Relaxed structures: In3Se2

In In3Se2, a fraction x of the Se atoms was replaced by S. Every composition used one cell of 10 atoms with 4 of these sites, and the atoms and the lattice relaxed.

In3Se2 (C2/m), relaxed in r2SCAN (our DFT code):
{"group": "C2/m", "cell": {"a": 7.089, "b": 4.111, "c": 9.565, "beta": 104.15}, "sites": [["In", "2a", 0, 0, 0], ["In", "4i", 0.2048, 0, 0.6152], ["Se", "4i", 0.0932, 0.5, 0.7805]]}

In3Se2 (C2/m), relaxed in PBEsol (our DFT code):
{"group": "C2/m", "cell": {"a": 7.031, "b": 4.082, "c": 9.336, "beta": 104.39}, "sites": [["In", "2a", 0, 0, 0], ["In", "4i", 0.2048, 0, 0.6152], ["Se", "4i", 0.0955, 0.5, 0.7872]]}

In3Se2 (C2/m), relaxed in N12 (VASP):
{"group": "C2/m", "cell": {"a": 7.036, "b": 4.086, "c": 9.597, "beta": 104.02}, "sites": [["In", "2a", 0, 0, 0], ["In", "4i", 0.2047, 0, 0.6162], ["Se", "4i", 0.0925, 0.5, 0.7788]]}

In3Se2 (C2/m), relaxed in r2SCAN+SOC (our DFT code):
{"group": "C2/m", "cell": {"a": 7.087, "b": 4.109, "c": 9.561, "beta": 104.16}, "sites": [["In", "2a", 0, 0, 0], ["In", "4i", 0.2047, 0, 0.615], ["Se", "4i", 0.0932, 0.5, 0.7805]]}

In3Se2 (C2/m), relaxed in HSE06 (our DFT code):
{"group": "C2/m", "cell": {"a": 7.071, "b": 4.093, "c": 9.709, "beta": 104.03}, "sites": [["In", "2a", 0, 0, 0], ["In", "4i", 0.2046, 0, 0.6156], ["Se", "4i", 0.0917, 0.5, 0.7763]]}

In3Se2 (C2/m), relaxed in HISS (our DFT code):
{"group": "C2/m", "cell": {"a": 7.018, "b": 4.067, "c": 9.75, "beta": 103.92}, "sites": [["In", "2a", 0, 0, 0], ["In", "4i", 0.2035, 0, 0.615], ["Se", "4i", 0.09, 0.5, 0.7729]]}

In3Se2 (C2/m), relaxed in LDA (CP2K):
{"group": "C2/m", "cell": {"a": 7.002, "b": 4.054, "c": 9.161, "beta": 104.67}, "sites": [["In", "2a", 0, 0, 0], ["In", "4i", 0.2047, 0, 0.6143], ["Se", "4i", 0.0967, 0.5, 0.7907]]}

In6Se3S (Pm), relaxed in PBEsol (our DFT code):
{"group": "Pm", "cell": {"a": 6.963, "b": 4.038, "c": 9.329, "beta": 104.24}, "sites": [["In", "1a", 0.0046, 0, 0.9924], ["In", "1a", 0.198, 0, 0.6214], ["In", "1a", 0.7968, 0, 0.3828], ["In", "1b", 0.2946, 0.5, 0.3901], ["In", "1b", 0.4927, 0.5, 0.9984], ["In", "1b", 0.7147, 0.5, 0.6172], ["S", "1b", 0.0933, 0.5, 0.7819], ["Se", "1a", 0.4052, 0, 0.2176], ["Se", "1a", 0.5953, 0, 0.7874], ["Se", "1b", 0.9048, 0.5, 0.2107]]}

In6Se3S (Pm), relaxed in N12 (VASP):
{"group": "Pm", "cell": {"a": 6.916, "b": 4.011, "c": 9.694, "beta": 103.62}, "sites": [["In", "1a", 0.01, 0, 0.9913], ["In", "1a", 0.1973, 0, 0.6208], ["In", "1a", 0.7999, 0, 0.3827], ["In", "1b", 0.2937, 0.5, 0.3903], ["In", "1b", 0.4878, 0.5, 0.9986], ["In", "1b", 0.7129, 0.5, 0.6176], ["S", "1b", 0.0873, 0.5, 0.7668], ["Se", "1a", 0.4115, 0, 0.2321], ["Se", "1a", 0.5919, 0, 0.781], ["Se", "1b", 0.9075, 0.5, 0.2187]]}

In6Se3S (Pm), relaxed in HISS (our DFT code):
{"group": "Pm", "cell": {"a": 6.902, "b": 4.009, "c": 9.835, "beta": 103.62}, "sites": [["In", "1a", 0.0084, 0, 0.9928], ["In", "1a", 0.1949, 0, 0.6188], ["In", "1a", 0.8015, 0, 0.3841], ["In", "1b", 0.2983, 0.5, 0.391], ["In", "1b", 0.4897, 0.5, 0], ["In", "1b", 0.7094, 0.5, 0.6171], ["S", "1b", 0.0838, 0.5, 0.7604], ["Se", "1a", 0.4145, 0, 0.2365], ["Se", "1a", 0.589, 0, 0.7758], ["Se", "1b", 0.9105, 0.5, 0.2236]]}

In3SeS (P2/m), relaxed in PBEsol (our DFT code):
{"group": "P2/m", "cell": {"a": 6.906, "b": 3.994, "c": 9.317, "beta": 104.31}, "sites": [["In", "1a", 0, 0, 0], ["In", "1e", 0.5, 0.5, 0], ["In", "2m", 0.2148, 0, 0.6124], ["In", "2n", 0.3034, 0.5, 0.3771], ["S", "2m", 0.406, 0, 0.2164], ["Se", "2n", 0.0946, 0.5, 0.7834]]}

In3SeS (P2/m), relaxed in N12 (VASP):
{"group": "P2/m", "cell": {"a": 6.857, "b": 3.951, "c": 9.707, "beta": 103.81}, "sites": [["In", "1a", 0, 0, 0], ["In", "1e", 0.5, 0.5, 0], ["In", "2m", 0.2146, 0, 0.6121], ["In", "2n", 0.3052, 0.5, 0.3778], ["S", "2m", 0.4101, 0, 0.229], ["Se", "2n", 0.0903, 0.5, 0.773]]}

In3SeS (P2/m), relaxed in r2SCAN+SOC (our DFT code):
{"group": "P2/m", "cell": {"a": 6.941, "b": 4.009, "c": 9.611, "beta": 103.99}, "sites": [["In", "1a", 0, 0, 0], ["In", "1e", 0.5, 0.5, 0], ["In", "2m", 0.2132, 0, 0.6126], ["In", "2n", 0.3038, 0.5, 0.3796], ["S", "2m", 0.4093, 0, 0.2266], ["Se", "2n", 0.0912, 0.5, 0.7762]]}

In3SeS (P2/m), relaxed in HSE06 (our DFT code):
{"group": "P2/m", "cell": {"a": 6.91, "b": 3.994, "c": 9.761, "beta": 103.87}, "sites": [["In", "1a", 0, 0, 0], ["In", "1e", 0.5, 0.5, 0], ["In", "2m", 0.2119, 0, 0.6126], ["In", "2n", 0.3053, 0.5, 0.3792], ["S", "2m", 0.4114, 0, 0.2306], ["Se", "2n", 0.0892, 0.5, 0.7722]]}

In3SeS (P2/m), relaxed in HISS (our DFT code):
{"group": "P2/m", "cell": {"a": 6.846, "b": 3.965, "c": 9.813, "beta": 103.73}, "sites": [["In", "1a", 0, 0, 0], ["In", "1e", 0.5, 0.5, 0], ["In", "2m", 0.2096, 0, 0.6119], ["In", "2n", 0.3066, 0.5, 0.38], ["S", "2m", 0.4138, 0, 0.2343], ["Se", "2n", 0.0875, 0.5, 0.7693]]}

In3SeS (P2/m), relaxed in LDA (CP2K):
{"group": "P2/m", "cell": {"a": 6.876, "b": 3.973, "c": 9.142, "beta": 104.57}, "sites": [["In", "1a", 0, 0, 0], ["In", "1e", 0.5, 0.5, 0], ["In", "2m", 0.2144, 0, 0.6119], ["In", "2n", 0.3037, 0.5, 0.3776], ["S", "2m", 0.405, 0, 0.2131], ["Se", "2n", 0.0956, 0.5, 0.7869]]}

In6SeS3 (Pm), relaxed in PBEsol (our DFT code):
{"group": "Pm", "cell": {"a": 6.806, "b": 3.946, "c": 9.339, "beta": 103.9}, "sites": [["In", "1a", 0.2049, 0, 0.6244], ["In", "1a", 0.8025, 0, 0.3826], ["In", "1a", 0.9909, 0, 0.9984], ["In", "1b", 0.2883, 0.5, 0.3862], ["In", "1b", 0.5052, 0.5, 0.992], ["In", "1b", 0.7078, 0.5, 0.618], ["S", "1a", 0.5915, 0, 0.7758], ["S", "1b", 0.0942, 0.5, 0.785], ["S", "1b", 0.909, 0.5, 0.2237], ["Se", "1a", 0.4056, 0, 0.2138]]}

In6SeS3 (Pm), relaxed in N12 (VASP):
{"group": "Pm", "cell": {"a": 6.7, "b": 3.872, "c": 9.795, "beta": 102.91}, "sites": [["In", "1a", 0.2015, 0, 0.6236], ["In", "1a", 0.7983, 0, 0.3841], ["In", "1a", 0.9812, 0, 0.9984], ["In", "1b", 0.2913, 0.5, 0.3874], ["In", "1b", 0.5242, 0.5, 0.998], ["In", "1b", 0.7098, 0.5, 0.6173], ["S", "1a", 0.584, 0, 0.7572], ["S", "1b", 0.0897, 0.5, 0.7757], ["S", "1b", 0.9147, 0.5, 0.2413], ["Se", "1a", 0.4054, 0, 0.2171]]}

In6SeS3 (Pm), relaxed in HISS (our DFT code):
{"group": "Pm", "cell": {"a": 6.745, "b": 3.913, "c": 9.812, "beta": 103.3}, "sites": [["In", "1a", 0.2008, 0, 0.6226], ["In", "1a", 0.805, 0, 0.3857], ["In", "1a", 0.9871, 0, 0.9997], ["In", "1b", 0.2933, 0.5, 0.3869], ["In", "1b", 0.5121, 0.5, 0.9939], ["In", "1b", 0.7036, 0.5, 0.6161], ["S", "1a", 0.5828, 0, 0.7577], ["S", "1b", 0.0877, 0.5, 0.7717], ["S", "1b", 0.917, 0.5, 0.2423], ["Se", "1a", 0.4105, 0, 0.2234]]}

In3S2 (C2/m), relaxed in r2SCAN (our DFT code):
{"group": "C2/m", "cell": {"a": 6.76, "b": 3.907, "c": 9.665, "beta": 103.5}, "sites": [["In", "2a", 0, 0, 0], ["In", "4i", 0.2054, 0, 0.6178], ["S", "4i", 0.0896, 0.5, 0.7699]]}

In3S2 (C2/m), relaxed in PBEsol (our DFT code):
{"group": "C2/m", "cell": {"a": 6.731, "b": 3.898, "c": 9.341, "beta": 103.84}, "sites": [["In", "2a", 0, 0, 0], ["In", "4i", 0.2059, 0, 0.6194], ["S", "4i", 0.0925, 0.5, 0.779]]}

In3S2 (C2/m), relaxed in N12 (VASP):
{"group": "C2/m", "cell": {"a": 6.628, "b": 3.821, "c": 9.798, "beta": 103.07}, "sites": [["In", "2a", 0, 0, 0], ["In", "4i", 0.2064, 0, 0.6179], ["S", "4i", 0.0894, 0.5, 0.7663]]}

In3S2 (C2/m), relaxed in r2SCAN+SOC (our DFT code):
{"group": "C2/m", "cell": {"a": 6.759, "b": 3.905, "c": 9.662, "beta": 103.5}, "sites": [["In", "2a", 0, 0, 0], ["In", "4i", 0.2053, 0, 0.6177], ["S", "4i", 0.0896, 0.5, 0.7698]]}
